Relaxed structures: TiCo3

In TiCo3, one Ti atom in 8 was replaced by Mg, Sc or W. All runs used one cell of 32 atoms, in which the atoms and the lattice relaxed.

Mg substituting for Ti in TiCo3 (Pm-3m), 1 in 8, spin-polarized, relaxed in PBEsol (doubtful: the cells may be in different spin or electronic states, so their differences needn't come from the stated change):
{"group": "Pm-3m", "cell": {"a": 7.115}, "sites": [["Co", "12i", 0, 0.2518, 0.2518], ["Co", "12j", 0.2501, 0.2501, 0.5], ["Mg", "1a", 0, 0, 0], ["Ti", "1b", 0.5, 0.5, 0.5], ["Ti", "3c", 0, 0.5, 0.5], ["Ti", "3d", 0, 0, 0.5]]}

Sc substituting for Ti in TiCo3 (Pm-3m), 1 in 8, spin-polarized, relaxed in PBEsol (doubtful: the cells may be in different spin or electronic states, so their differences needn't come from the stated change):
{"group": "Pm-3m", "cell": {"a": 7.126}, "sites": [["Co", "12i", 0, 0.2547, 0.2547], ["Co", "12j", 0.2505, 0.2505, 0.5], ["Sc", "1a", 0, 0, 0], ["Ti", "1b", 0.5, 0.5, 0.5], ["Ti", "3c", 0, 0.5, 0.5], ["Ti", "3d", 0, 0, 0.5]]}

W substituting for Ti in TiCo3 (Pm-3m), 1 in 8, spin-polarized, relaxed in PBEsol:
{"group": "Pm-3m", "cell": {"a": 7.058}, "sites": [["Co", "12i", 0, 0.2495, 0.2495], ["Co", "12j", 0.2498, 0.2498, 0.5], ["Ti", "1b", 0.5, 0.5, 0.5], ["Ti", "3c", 0, 0.5, 0.5], ["Ti", "3d", 0, 0, 0.5], ["W", "1a", 0, 0, 0]]}
